Relaxed structures: MgPb2S2Se

One point defect at a time was put into MgPb2S2Se: Mg vacancy; Pb vacancy; Pb interstitial. The perfect cell has 30 atoms. Its lattice was held, and the atoms relaxed.

A neutral Mg vacancy in MgPb2S2Se (I4/mmm), 30-atom cell, relaxed in r2SCAN:
{"group": "I4/m", "cell": {"a": 9.248, "c": 17.492}, "sites": [["Mg", "8h", 0.1014, 0.3077, 0.5], ["Pb", "4e", 0, 0, 0.3391], ["Pb", "16i", 0.101, 0.3004, 0.1632], ["S", "4e", 0, 0, 0.1828], ["S", "16i", 0.1021, 0.2944, 0.3496], ["Se", "2b", 0, 0, 0.5], ["Se", "8h", 0.1069, 0.3159, 0]]}

A neutral Mg vacancy in MgPb2S2Se (I4/mmm), 30-atom cell, relaxed in PBEsol:
{"group": "I4/m", "cell": {"a": 9.158, "c": 17.245}, "sites": [["Mg", "8h", 0.1025, 0.3005, 0.5], ["Pb", "4e", 0, 0, 0.3341], ["Pb", "16i", 0.0989, 0.2979, 0.1649], ["S", "4e", 0, 0, 0.1698], ["S", "16i", 0.1014, 0.2984, 0.3451], ["Se", "2b", 0, 0, 0.5], ["Se", "8h", 0.1115, 0.3193, 0]]}

A neutral Pb vacancy in MgPb2S2Se (I4/mmm), 30-atom cell, relaxed in r2SCAN:
{"group": "I4", "cell": {"a": 9.248, "c": 17.492}, "sites": [["Mg", "2a", 0, 0, 0.3002], ["Mg", "8c", 0.0956, 0.2897, 0.8014], ["Pb", "2a", 0, 0, 0.641], ["Pb", "8c", 0.0995, 0.2951, 0.1319], ["Pb", "8c", 0.1016, 0.305, 0.4622], ["S", "2a", 0, 0, 0.1574], ["S", "2a", 0, 0, 0.4454], ["S", "8c", 0.0991, 0.3018, 0.6514], ["S", "8c", 0.1002, 0.3124, 0.9507], ["Se", "2a", 0, 0, 0.8019], ["Se", "8c", 0.1109, 0.3009, 0.2993]]}

A neutral Pb vacancy in MgPb2S2Se (I4/mmm), 30-atom cell, relaxed in PBEsol:
{"group": "I4", "cell": {"a": 9.158, "c": 17.245}, "sites": [["Mg", "2a", 0, 0, 0.3005], ["Mg", "8c", 0.0973, 0.2941, 0.8015], ["Pb", "2a", 0, 0, 0.64], ["Pb", "8c", 0.0995, 0.2946, 0.1298], ["Pb", "8c", 0.1019, 0.3042, 0.4648], ["S", "2a", 0, 0, 0.1554], ["S", "2a", 0, 0, 0.4483], ["S", "8c", 0.0993, 0.3013, 0.6484], ["S", "8c", 0.101, 0.3104, 0.953], ["Se", "2a", 0, 0, 0.8029], ["Se", "8c", 0.1059, 0.302, 0.2992]]}

A neutral Pb interstitial in MgPb2S2Se (I4/mmm), 30-atom cell, relaxed in r2SCAN:
31
Lattice="-4.1359 -8.2718 0 8.2718 -4.1359 0 -2.068 6.2039 8.746" pbc="T T T"
Se -0.099 -8.197 0.015
Se -4.03 -8.282 0.067
Se 4.332 -8.079 0.115
Mg 6.32 -6.08 0.147
Se 4.177 -4.244 0.136
Se 0.095 -4.076 0.111
Mg 1.929 -1.984 0.097
Pb 2.275 -10.153 0.231
Mg 2.101 -6.046 0.201
S -2.03 -6.064 2.417
S 2.123 -2.109 2.565
S 2.113 -6.204 2.712
S -1.972 -2 2.687
Pb -0.014 -8.344 2.887
Pb 0.15 -0.062 2.922
Pb 4.273 -8.213 3.013
Pb 0.024 -4.163 2.962
Pb 4.165 -4.127 2.97
S 6.288 -2.022 3.023
Pb 2.149 1.081 5.127
Pb 2.064 -6.132 5.91
Pb 2.154 -1.999 5.919
Pb -2.049 -1.793 5.861
S 0.076 -4.018 6.005
Pb -1.933 2.128 5.976
S 4.174 -4.04 6.227
S -4.126 -4.02 6.307
S 4.36 0.001 6.406
S -0.023 -0.03 6.478
Mg -1.996 -4.983 6.739
Mg -3.983 0.177 8.717

A neutral Pb interstitial in MgPb2S2Se (I4/mmm), 30-atom cell, relaxed in PBEsol:
31
Lattice="-4.0956 -8.1912 0 8.1912 -4.0956 0 -2.0478 6.1434 8.6224" pbc="T T T"
Se -3.944 -8.213 0.074
Se 4.279 -7.978 0.095
Se 4.118 -4.236 0.112
Se 0.073 -4.083 0.105
Mg 1.895 -2.051 0.114
Pb 2.317 -10.078 0.239
Mg 2.087 -6.062 0.198
Mg 6.299 -6.04 0.15
S -2.005 -6.039 2.382
S 2.084 -2.122 2.599
S 2.079 -6.179 2.711
S -1.939 -1.99 2.678
Pb -0.043 -8.246 2.882
Pb 0.019 -4.122 2.946
Pb 4.132 -4.089 2.934
Pb 0.177 -0.02 2.946
Pb 4.222 -8.132 2.991
S 6.225 -2.021 2.987
Pb 2.141 1.222 5.153
Pb -2.049 -1.756 5.696
Pb 2.058 -6.057 5.795
Pb 2.139 -1.912 5.759
S 0.123 -3.936 5.879
Pb -1.933 2.096 5.871
S -4.126 -3.995 6.138
S 4.11 -3.986 6.081
S -0.04 -0.017 6.347
S 4.323 0.019 6.291
Mg -1.949 -4.701 6.781
Se -2.17 -2.099 8.597
Mg -3.987 0.099 8.561
